Relaxed structures: ScGa4AlP6

In ScGa4AlP6, every P atom was replaced by N, As or Sb. Each began in the structure of ScGa4AlP6, and the atoms and the lattice relaxed within its symmetry.

ScGa4AlP6 (P3m1), relaxed in r2SCAN+rVV10+SOC (our DFT code):
{"group": "P3m1", "cell": {"a": 3.879, "c": 19.374}, "sites": [["Al", "1a", 0, 0, 0.8235], ["Ga", "1a", 0, 0, 0.3386], ["Ga", "1b", "1/3", "2/3", 0.5001], ["Ga", "1c", "2/3", "1/3", 0.1775], ["Ga", "1c", "2/3", "1/3", 0.6615], ["P", "1a", 0, 0, 0.4604], ["P", "1a", 0, 0, 0.9455], ["P", "1b", "1/3", "2/3", 0.1363], ["P", "1b", "1/3", "2/3", 0.6217], ["P", "1c", "2/3", "1/3", 0.2992], ["P", "1c", "2/3", "1/3", 0.7835], ["Sc", "1b", "1/3", "2/3", 0.0023]]}

ScGa4AlP6 (P3m1), relaxed in OFR2 (VASP):
{"group": "P3m1", "cell": {"a": 3.873, "c": 19.351}, "sites": [["Al", "1a", 0, 0, 0.8235], ["Ga", "1a", 0, 0, 0.3385], ["Ga", "1b", "1/3", "2/3", 0.4998], ["Ga", "1c", "2/3", "1/3", 0.1777], ["Ga", "1c", "2/3", "1/3", 0.6613], ["P", "1a", 0, 0, 0.4602], ["P", "1a", 0, 0, 0.9457], ["P", "1b", "1/3", "2/3", 0.1364], ["P", "1b", "1/3", "2/3", 0.6215], ["P", "1c", "2/3", "1/3", 0.2993], ["P", "1c", "2/3", "1/3", 0.7835], ["Sc", "1b", "1/3", "2/3", 0.0025]]}

ScGa4AlN6 (P3m1), relaxed in r2SCAN (our DFT code):
{"group": "P3m1", "cell": {"a": 3.203, "c": 15.806}, "sites": [["Al", "1a", 0, 0, 0.8262], ["Ga", "1a", 0, 0, 0.3373], ["Ga", "1b", "1/3", "2/3", 0.5011], ["Ga", "1c", "2/3", "1/3", 0.1736], ["Ga", "1c", "2/3", "1/3", 0.6652], ["N", "1a", 0, 0, 0.4606], ["N", "1a", 0, 0, 0.9455], ["N", "1b", "1/3", "2/3", 0.132], ["N", "1b", "1/3", "2/3", 0.6244], ["N", "1c", "2/3", "1/3", 0.297], ["N", "1c", "2/3", "1/3", 0.7892], ["Sc", "1b", "1/3", "2/3", 0.9977]]}

ScGa4AlN6 (P3m1), relaxed in PBEsol (our DFT code):
{"group": "P3m1", "cell": {"a": 3.201, "c": 15.792}, "sites": [["Al", "1a", 0, 0, 0.8266], ["Ga", "1a", 0, 0, 0.337], ["Ga", "1b", "1/3", "2/3", 0.501], ["Ga", "1c", "2/3", "1/3", 0.1732], ["Ga", "1c", "2/3", "1/3", 0.6653], ["N", "1a", 0, 0, 0.4605], ["N", "1a", 0, 0, 0.9463], ["N", "1b", "1/3", "2/3", 0.1316], ["N", "1b", "1/3", "2/3", 0.6244], ["N", "1c", "2/3", "1/3", 0.2967], ["N", "1c", "2/3", "1/3", 0.7894], ["Sc", "1b", "1/3", "2/3", 0.9979]]}

ScGa4AlN6 (P3m1), relaxed in r2SCAN+rVV10+SOC (our DFT code):
{"group": "P3m1", "cell": {"a": 3.197, "c": 15.776}, "sites": [["Al", "1a", 0, 0, 0.8262], ["Ga", "1a", 0, 0, 0.3373], ["Ga", "1b", "1/3", "2/3", 0.5011], ["Ga", "1c", "2/3", "1/3", 0.1737], ["Ga", "1c", "2/3", "1/3", 0.6651], ["N", "1a", 0, 0, 0.4606], ["N", "1a", 0, 0, 0.9455], ["N", "1b", "1/3", "2/3", 0.1322], ["N", "1b", "1/3", "2/3", 0.6243], ["N", "1c", "2/3", "1/3", 0.297], ["N", "1c", "2/3", "1/3", 0.7891], ["Sc", "1b", "1/3", "2/3", 0.9978]]}

ScGa4AlN6 (P3m1), relaxed in OFR2 (VASP):
{"group": "P3m1", "cell": {"a": 3.206, "c": 15.804}, "sites": [["Al", "1a", 0, 0, 0.8264], ["Ga", "1a", 0, 0, 0.3373], ["Ga", "1b", "1/3", "2/3", 0.501], ["Ga", "1c", "2/3", "1/3", 0.1733], ["Ga", "1c", "2/3", "1/3", 0.6654], ["N", "1a", 0, 0, 0.4607], ["N", "1a", 0, 0, 0.9459], ["N", "1b", "1/3", "2/3", 0.1317], ["N", "1b", "1/3", "2/3", 0.6244], ["N", "1c", "2/3", "1/3", 0.2968], ["N", "1c", "2/3", "1/3", 0.7894], ["Sc", "1b", "1/3", "2/3", 0.9978]]}

ScGa4AlAs6 (P3m1), relaxed in PBEsol (our DFT code):
{"group": "P3m1", "cell": {"a": 4.024, "c": 20.096}, "sites": [["Al", "1a", 0, 0, 0.8249], ["As", "1a", 0, 0, 0.4602], ["As", "1a", 0, 0, 0.9468], ["As", "1b", "1/3", "2/3", 0.1342], ["As", "1b", "1/3", "2/3", 0.6223], ["As", "1c", "2/3", "1/3", 0.2982], ["As", "1c", "2/3", "1/3", 0.7848], ["Ga", "1a", 0, 0, 0.338], ["Ga", "1b", "1/3", "2/3", 0.5003], ["Ga", "1c", "2/3", "1/3", 0.1762], ["Ga", "1c", "2/3", "1/3", 0.6625], ["Sc", "1b", "1/3", "2/3", 0.0017]]}

ScGa4AlAs6 (P3m1), relaxed in r2SCAN+rVV10+SOC (our DFT code):
{"group": "P3m1", "cell": {"a": 4.021, "c": 20.065}, "sites": [["Al", "1a", 0, 0, 0.8244], ["As", "1a", 0, 0, 0.4603], ["As", "1a", 0, 0, 0.9463], ["As", "1b", "1/3", "2/3", 0.1347], ["As", "1b", "1/3", "2/3", 0.6222], ["As", "1c", "2/3", "1/3", 0.2985], ["As", "1c", "2/3", "1/3", 0.7845], ["Ga", "1a", 0, 0, 0.3382], ["Ga", "1b", "1/3", "2/3", 0.5003], ["Ga", "1c", "2/3", "1/3", 0.1766], ["Ga", "1c", "2/3", "1/3", 0.6623], ["Sc", "1b", "1/3", "2/3", 0.0016]]}

ScGa4AlAs6 (P3m1), relaxed in OFR2 (VASP):
{"group": "P3m1", "cell": {"a": 4.018, "c": 20.046}, "sites": [["Al", "1a", 0, 0, 0.8247], ["As", "1a", 0, 0, 0.4601], ["As", "1a", 0, 0, 0.9466], ["As", "1b", "1/3", "2/3", 0.1346], ["As", "1b", "1/3", "2/3", 0.6223], ["As", "1c", "2/3", "1/3", 0.2983], ["As", "1c", "2/3", "1/3", 0.7847], ["Ga", "1a", 0, 0, 0.3379], ["Ga", "1b", "1/3", "2/3", 0.5002], ["Ga", "1c", "2/3", "1/3", 0.1764], ["Ga", "1c", "2/3", "1/3", 0.6625], ["Sc", "1b", "1/3", "2/3", 0.0017]]}

ScGa4AlSb6 (P3m1), unstable to distortion according to a learned potential, relaxed in PBEsol (our DFT code):
{"group": "P3m1", "cell": {"a": 4.342, "c": 21.755}, "sites": [["Al", "1a", 0, 0, 0.8243], ["Ga", "1a", 0, 0, 0.3382], ["Ga", "1b", "1/3", "2/3", 0.5001], ["Ga", "1c", "2/3", "1/3", 0.1769], ["Ga", "1c", "2/3", "1/3", 0.6618], ["Sb", "1a", 0, 0, 0.4601], ["Sb", "1a", 0, 0, 0.9465], ["Sb", "1b", "1/3", "2/3", 0.1351], ["Sb", "1b", "1/3", "2/3", 0.6218], ["Sb", "1c", "2/3", "1/3", 0.2986], ["Sb", "1c", "2/3", "1/3", 0.7838], ["Sc", "1b", "1/3", "2/3", 0.0027]]}

ScGa4AlSb6 (P3m1), unstable to distortion according to a learned potential, relaxed in r2SCAN+rVV10+SOC (our DFT code):
{"group": "P3m1", "cell": {"a": 4.346, "c": 21.752}, "sites": [["Al", "1a", 0, 0, 0.8239], ["Ga", "1a", 0, 0, 0.3384], ["Ga", "1b", "1/3", "2/3", 0.5], ["Ga", "1c", "2/3", "1/3", 0.1773], ["Ga", "1c", "2/3", "1/3", 0.6616], ["Sb", "1a", 0, 0, 0.4602], ["Sb", "1a", 0, 0, 0.9461], ["Sb", "1b", "1/3", "2/3", 0.1356], ["Sb", "1b", "1/3", "2/3", 0.6217], ["Sb", "1c", "2/3", "1/3", 0.2989], ["Sb", "1c", "2/3", "1/3", 0.7835], ["Sc", "1b", "1/3", "2/3", 0.0026]]}

ScGa4AlSb6 (P3m1), unstable to distortion according to a learned potential, relaxed in OFR2 (VASP):
{"group": "P3m1", "cell": {"a": 4.335, "c": 21.691}, "sites": [["Al", "1a", 0, 0, 0.8242], ["Ga", "1a", 0, 0, 0.338], ["Ga", "1b", "1/3", "2/3", 0.4999], ["Ga", "1c", "2/3", "1/3", 0.1774], ["Ga", "1c", "2/3", "1/3", 0.6617], ["Sb", "1a", 0, 0, 0.46], ["Sb", "1a", 0, 0, 0.9465], ["Sb", "1b", "1/3", "2/3", 0.1356], ["Sb", "1b", "1/3", "2/3", 0.6217], ["Sb", "1c", "2/3", "1/3", 0.2988], ["Sb", "1c", "2/3", "1/3", 0.7835], ["Sc", "1b", "1/3", "2/3", 0.0028]]}

ScGa4AlAs6 (P3m1), held on the lattice of ScGa4AlP6, relaxed in r2SCAN (our DFT code):
{"group": "P3m1", "cell": {"a": 3.89, "c": 19.419}, "sites": [["Al", "1a", 0, 0, 0.824], ["As", "1a", 0, 0, 0.4603], ["As", "1a", 0, 0, 0.9456], ["As", "1b", "1/3", "2/3", 0.1352], ["As", "1b", "1/3", "2/3", 0.6221], ["As", "1c", "2/3", "1/3", 0.2987], ["As", "1c", "2/3", "1/3", 0.7843], ["Ga", "1a", 0, 0, 0.3382], ["Ga", "1b", "1/3", "2/3", 0.5001], ["Ga", "1c", "2/3", "1/3", 0.1767], ["Ga", "1c", "2/3", "1/3", 0.6621], ["Sc", "1b", "1/3", "2/3", 0.0027]]}

ScGa4AlAs6 (P3m1), held on the lattice of ScGa4AlP6, relaxed in PBEsol (our DFT code):
{"group": "P3m1", "cell": {"a": 3.874, "c": 19.37}, "sites": [["Al", "1a", 0, 0, 0.8243], ["As", "1a", 0, 0, 0.4602], ["As", "1a", 0, 0, 0.946], ["As", "1b", "1/3", "2/3", 0.1349], ["As", "1b", "1/3", "2/3", 0.622], ["As", "1c", "2/3", "1/3", 0.2985], ["As", "1c", "2/3", "1/3", 0.7843], ["Ga", "1a", 0, 0, 0.3381], ["Ga", "1b", "1/3", "2/3", 0.5001], ["Ga", "1c", "2/3", "1/3", 0.1765], ["Ga", "1c", "2/3", "1/3", 0.6621], ["Sc", "1b", "1/3", "2/3", 0.0031]]}

ScGa4AlAs6 (P3m1), held on the lattice of ScGa4AlP6, relaxed in r2SCAN+rVV10+SOC (our DFT code):
{"group": "P3m1", "cell": {"a": 3.879, "c": 19.374}, "sites": [["Al", "1a", 0, 0, 0.8239], ["As", "1a", 0, 0, 0.4603], ["As", "1a", 0, 0, 0.9456], ["As", "1b", "1/3", "2/3", 0.1354], ["As", "1b", "1/3", "2/3", 0.622], ["As", "1c", "2/3", "1/3", 0.2988], ["As", "1c", "2/3", "1/3", 0.7841], ["Ga", "1a", 0, 0, 0.3383], ["Ga", "1b", "1/3", "2/3", 0.5001], ["Ga", "1c", "2/3", "1/3", 0.1769], ["Ga", "1c", "2/3", "1/3", 0.6619], ["Sc", "1b", "1/3", "2/3", 0.0029]]}

ScGa4AlAs6 (P3m1), held on the lattice of ScGa4AlP6, relaxed in OFR2 (VASP):
{"group": "P3m1", "cell": {"a": 3.873, "c": 19.351}, "sites": [["Al", "1a", 0, 0, 0.8241], ["As", "1a", 0, 0, 0.4601], ["As", "1a", 0, 0, 0.9459], ["As", "1b", "1/3", "2/3", 0.1355], ["As", "1b", "1/3", "2/3", 0.6218], ["As", "1c", "2/3", "1/3", 0.2988], ["As", "1c", "2/3", "1/3", 0.784], ["Ga", "1a", 0, 0, 0.3381], ["Ga", "1b", "1/3", "2/3", 0.4998], ["Ga", "1c", "2/3", "1/3", 0.1769], ["Ga", "1c", "2/3", "1/3", 0.6617], ["Sc", "1b", "1/3", "2/3", 0.0033]]}
